Relaxed structures: MgSiAs2

The outermost plane of As on both faces of a (11-20) film of MgSiAs2 was replaced by P, Sb or Bi. The film has 20 atoms in its cell. They relaxed, at the in-plane lattice that an earlier step gave it.

A (11-20) film of MgSiAs2, about 10 Å thick (on the ordered crystal's own axes), relaxed in PBEsol (VASP):
20
Lattice="6.8351 0 0 0 6.9632 0 0 0 21.0402" pbc="T T F"
As 4.576 6.045 5.951
As 0.76 3.471 6.686
Mg 3.41 3.881 6.679
Si 6.376 5.421 7.108
Mg 3.632 6.881 8.281
As 4.381 2.321 8.368
Si 6.677 2.307 8.561
As 0.79 6.912 8.566
As 0.789 3.396 10.52
Mg 3.553 3.4 10.52
Si 6.653 5.726 10.52
As 4.353 5.841 10.52
Si 6.677 2.307 12.479
As 0.79 6.912 12.474
As 4.381 2.321 12.672
Mg 3.632 6.881 12.759
Si 6.376 5.421 13.932
As 0.76 3.471 14.354
Mg 3.41 3.881 14.361
As 4.576 6.045 15.089

A (11-20) film of MgSiAs2, about 10 Å thick (on the ordered crystal's own axes), with P for the outermost As, relaxed in PBEsol (VASP):
20
Lattice="6.8351 0 0 0 6.9632 0 0 0 22.1375" pbc="T T F"
P 4.599 5.988 6.644
As 0.758 3.489 7.235
Mg 3.404 3.909 7.261
Si 6.356 5.421 7.677
Mg 3.642 6.879 8.83
As 4.379 2.317 8.913
Si 6.675 2.316 9.108
As 0.789 6.921 9.11
As 0.788 3.404 11.069
Mg 3.556 3.391 11.069
Si 6.651 5.735 11.069
As 4.352 5.833 11.069
Si 6.675 2.316 13.03
As 0.789 6.921 13.028
As 4.379 2.317 13.225
Mg 3.642 6.879 13.307
Si 6.356 5.421 14.461
As 0.758 3.489 14.902
Mg 3.404 3.909 14.876
P 4.599 5.988 15.494

A (11-20) film of MgSiAs2, about 10 Å thick (on the ordered crystal's own axes), with Sb for the outermost As, relaxed in PBEsol (VASP):
20
Lattice="6.8351 0 0 0 6.9632 0 0 0 22.1375" pbc="T T F"
Sb 4.546 6.146 6.208
As 0.746 3.435 7.216
Mg 3.406 3.807 7.152
Si 6.437 5.438 7.606
Mg 3.612 6.881 8.832
As 4.383 2.328 8.92
Si 6.681 2.3 9.11
As 0.794 6.905 9.127
As 0.787 3.389 11.069
Mg 3.548 3.408 11.069
Si 6.654 5.716 11.069
As 4.352 5.848 11.069
Si 6.681 2.3 13.027
As 0.794 6.905 13.01
As 4.383 2.328 13.218
Mg 3.612 6.881 13.305
Si 6.437 5.438 14.531
As 0.746 3.435 14.921
Mg 3.406 3.807 14.986
Sb 4.546 6.146 15.93

A (11-20) film of MgSiAs2, about 10 Å thick (on the ordered crystal's own axes), with Bi for the outermost As, relaxed in PBEsol (VASP):
20
Lattice="6.8351 0 0 0 6.9632 0 0 0 22.1375" pbc="T T F"
Bi 4.529 6.197 6.101
Mg 3.407 3.807 7.142
As 0.741 3.438 7.218
Si 6.448 5.457 7.59
Mg 3.609 6.865 8.847
As 4.385 2.315 8.906
Si 6.684 2.297 9.11
As 0.799 6.905 9.132
As 0.787 3.385 11.069
Mg 3.547 3.372 11.069
Si 6.661 5.71 11.069
As 4.355 5.813 11.069
Si 6.684 2.297 13.027
As 0.799 6.905 13.005
As 4.385 2.315 13.231
Mg 3.609 6.865 13.29
Si 6.448 5.457 14.548
As 0.741 3.438 14.92
Mg 3.407 3.807 14.995
Bi 4.529 6.197 16.036
